Crystal record: Ni4As3Bi (Pmm2)

The starting structure is that of NiAs (P6_3/mmc), with 1/4 of the As replaced by Bi in one ordered arrangement.

We optimised the atoms and lattice with plane-wave PBE in VASP, keeping the symmetry. For comparison we relaxed it with the machine-learned potential MACE-MPA-0.

Computing times, on virtual CPUs of a shared server
Method | k-points | One run
PBE (VASP) | 10×7×6 | 4.2 min on 1 CPU
r2SCAN (VASP) | 10×7×6 | 4.2 min on 6 CPUs
MACE-MPA-0 | n/a | under 1 s on 1 CPU
One run is the wall time to compute the 8-atom cell from scratch, at fixed geometry with those k-points, plus any analysis of its bands, orbitals and charges, which differs between methods.

The density of states is a broadened average over interpolated bands, and can be 20% or more from the value at the Fermi level itself. The properties listed below are for a state with no moment on Ni. The k-mesh alone can make changes of about 3% in the density of states, so its trend here is hardly resolved.

The crystal is orthorhombic (Pmm2). Its primitive cell in POSCAR format:
Ni4As3Bi
1.0
3.7577 0 0
0 0 -5.1311
0 6.6145 0
Ni As Bi
4 3 1
Direct
0 0.759 0.9686
0 0.241 0.9686
0.5 0.7551 0.5251
0.5 0.2449 0.5251
0 0.5 0.6639
0.5 0 0.8342
0 0 0.3423
0.5 0.5 0.1721

Property | Method and value
Formation energy (eV/atom) | PBE gives −0.186, MACE-MPA-0 gives −0.198
Volume per atom (Å³) | PBE gives 15.94, MACE-MPA-0 gives 15.79
Bulk modulus (GPa) | MACE-MPA-0 gives 118
Density of states at E_F (states/eV per atom) | PBE gives 0.63
Highest phonon at Γ (cm⁻¹) | PBE gives 270, MACE-MPA-0 gives 258

It has no band gap in PBE, and the states at the Fermi level are mainly Ni d.

At 0 K, PBE finds it unstable, with imaginary vibration at the zone centre (down to 30i cm⁻¹).